Relaxed structures: PbHgSSe

The amount of Sb in PbHgSSe was varied, by putting it in place of one Pb atom in cells of 36 and 16 atoms. In each cell the atoms and the lattice relaxed.

PbHgSSe (P3m1), relaxed in HSE06:
{"group": "P3m1", "cell": {"a": 4.291, "c": 7.169}, "sites": [["Hg", "1a", 0, 0, 0.0699], ["Pb", "1b", "1/3", "2/3", 0.5337], ["S", "1a", 0, 0, 0.7184], ["Se", "1c", "2/3", "1/3", 0.2224]]}

Sb substituting for Pb in PbHgSSe (P3m1), 11.1% Sb, relaxed in r2SCAN:
{"group": "R3m", "cell": {"a": 12.967, "c": 21.175}, "sites": [["Hg", "9b", 0.1072, 0.5536, 0.1939], ["Hg", "9b", 0.1088, 0.2176, 0.1952], ["Hg", "9b", 0.1094, 0.2188, 0.8609], ["Pb", "3a", 0, 0, 0.3468], ["Pb", "3a", 0, 0, 0.6787], ["Pb", "18c", 0.0007, 0.3307, 0.6787], ["S", "9b", 0.1008, 0.2016, 0.0734], ["S", "9b", 0.1096, 0.2191, 0.7412], ["S", "9b", 0.1097, 0.5549, 0.0743], ["Sb", "3a", 0, 0, 0.0185], ["Se", "9b", 0.2204, 0.4409, 0.2428], ["Se", "9b", 0.2208, 0.4416, 0.9113], ["Se", "9b", 0.2214, 0.1107, 0.9128]]}

Sb substituting for Pb in PbHgSSe (P3m1), 11.1% Sb, relaxed in PBEsol:
{"group": "R3m", "cell": {"a": 12.842, "c": 20.843}, "sites": [["Hg", "9b", 0.1076, 0.5538, 0.1952], ["Hg", "9b", 0.1087, 0.2173, 0.1935], ["Hg", "9b", 0.1103, 0.2205, 0.8609], ["Pb", "3a", 0, 0, 0.3467], ["Pb", "3a", 0, 0, 0.6777], ["Pb", "18c", 0.0024, 0.3357, 0.3447], ["S", "9b", 0.1019, 0.2039, 0.072], ["S", "9b", 0.1096, 0.2192, 0.7412], ["S", "9b", 0.1097, 0.5548, 0.0751], ["Sb", "3a", 0, 0, 0.0138], ["Se", "9b", 0.2193, 0.1096, 0.915], ["Se", "9b", 0.2201, 0.4402, 0.2438], ["Se", "9b", 0.2213, 0.4427, 0.9124]]}

Sb substituting for Pb in PbHgSSe (P3m1), 11.1% Sb, relaxed in HSE06:
{"group": "R3m", "cell": {"a": 12.981, "c": 21.137}, "sites": [["Hg", "9b", 0.1072, 0.5536, 0.6852], ["Hg", "9b", 0.1086, 0.2171, 0.6878], ["Hg", "9b", 0.1094, 0.2187, 0.3528], ["Pb", "3a", 0, 0, 0.1701], ["Pb", "3a", 0, 0, 0.8388], ["Pb", "18c", 0.001, 0.3303, 0.1707], ["S", "9b", 0.1004, 0.2009, 0.5655], ["S", "9b", 0.1095, 0.2189, 0.2326], ["S", "9b", 0.1096, 0.5548, 0.5656], ["Sb", "3a", 0, 0, 0.5125], ["Se", "9b", 0.2205, 0.441, 0.7339], ["Se", "9b", 0.2208, 0.4415, 0.4022], ["Se", "9b", 0.2222, 0.1111, 0.4034]]}

Sb substituting for Pb in PbHgSSe (P3m1), 25% Sb, relaxed in r2SCAN:
16
Lattice="-1.2044 4.332 6.8569 -1.2044 -4.332 6.8569 7.4318 -4.332 1.2984" pbc="T T T"
S 2.314 -1.956 2.452
S 5.897 -4.332 3.043
Se 0.293 0 5.62
Se 4.122 -2.183 6.114
Hg 1.473 -2.181 6.741
Hg 1.473 2.181 6.741
Hg 5.137 0 7.403
Hg 5.072 -4.332 7.473
S 1.109 -2.376 9.309
S 4.463 -4.332 9.974
Pb -1.725 -2.22 10.14
Pb -1.725 2.22 10.14
Sb 2.016 -4.332 10.664
Pb 2.049 0 10.759
Se -0.857 0 12.357
Se 2.917 -2.149 12.971

Sb substituting for Pb in PbHgSSe (P3m1), 25% Sb, relaxed in PBEsol:
16
Lattice="-1.1808 4.2895 6.7494 -1.1808 -4.2895 6.7494 7.3461 -4.2895 1.2885" pbc="T T T"
S 2.267 -1.967 2.433
S 5.842 -4.289 3
Se 0.346 0 5.485
Se 4.06 -2.135 5.99
Hg 1.446 -2.169 6.674
Hg 1.446 2.169 6.674
Hg 5.037 -4.289 7.329
Hg 5.093 0 7.294
S 1.086 -2.323 9.182
S 4.458 -4.289 9.816
Pb -1.684 -2.186 9.981
Pb -1.684 2.186 9.981
Sb 2.007 -4.289 10.586
Pb 2.023 0 10.6
Se -0.814 0 12.147
Se 2.879 -2.155 12.74
